Monoclinic LaLuS3 from first principles

LaLuS3 was derived from LaLuO3 (C2/m; itself made from La2O3 by substitution) by replacing O by S.

r2SCAN: meta-GGA DFT (VASP), gave the structure
HSE06@PBE: hybrid DFT (GPAW), at the r2SCAN geometry
PBEsol: plane-wave DFT (VASP), relaxed for itself

Computing times, on virtual CPUs of a shared Intel Xeon server
Method | k-points | One run
r2SCAN (VASP) | 6×4×6 | not given
PBEsol (VASP) | 6×4×6 | not given
r2SCAN+D3(BJ) (VASP) | 6×4×6 | not given
HSE06@PBE (GPAW) | 3×2×3 | 5.6 min on 8 CPUs
One run is the wall time to compute the 10-atom cell from scratch, at fixed geometry with those k-points, plus any analysis of its bands, orbitals and charges, which differs between methods.

A machine-learned potential finds that this structure, once disturbed, distorts and gains at least 27 meV per atom. The formation energy's elemental references include the S8 molecule.

data_LaLuS3
_symmetry_space_group_name_H-M 'C2/m'
_symmetry_Int_Tables_number 12
_cell_length_a 16.095
_cell_length_b 4.525
_cell_length_c 7.613
_cell_angle_alpha 90
_cell_angle_beta 116.85
_cell_angle_gamma 90
loop_
_atom_site_label
_atom_site_fract_x
_atom_site_fract_y
_atom_site_fract_z
S1 0.3233 0 0.0117
S2 0 0 0
S3 0.1803 0 0.5289
S4 0 0.5 0.5
La1 0.6171 0 0.2892
Lu1 0.1269 0 0.7984

La has 7 S at 2.79 to 3.13 Å; Lu has 7 S at 2.56 to 3.20 Å.

Band gap (eV): r2SCAN gives 2.24, HSE06@PBE gives 2.92, PBEsol gives 1.71
Formation energy (eV/atom): r2SCAN gives −2.298, PBEsol gives −2.021
Volume per atom (Å³): r2SCAN gives 24.73, PBEsol gives 23.68
Harmonic-mean hole mass (m_e): r2SCAN gives 0.49, PBEsol gives 0.41

In r2SCAN the gap is indirect; the valence edge is mainly S p; the conduction edge is mainly La d and La f.

At 0 K, the machine-learned potential MACE-MPA-0 finds it unstable, with imaginary vibration at the zone centre (down to 65i cm⁻¹).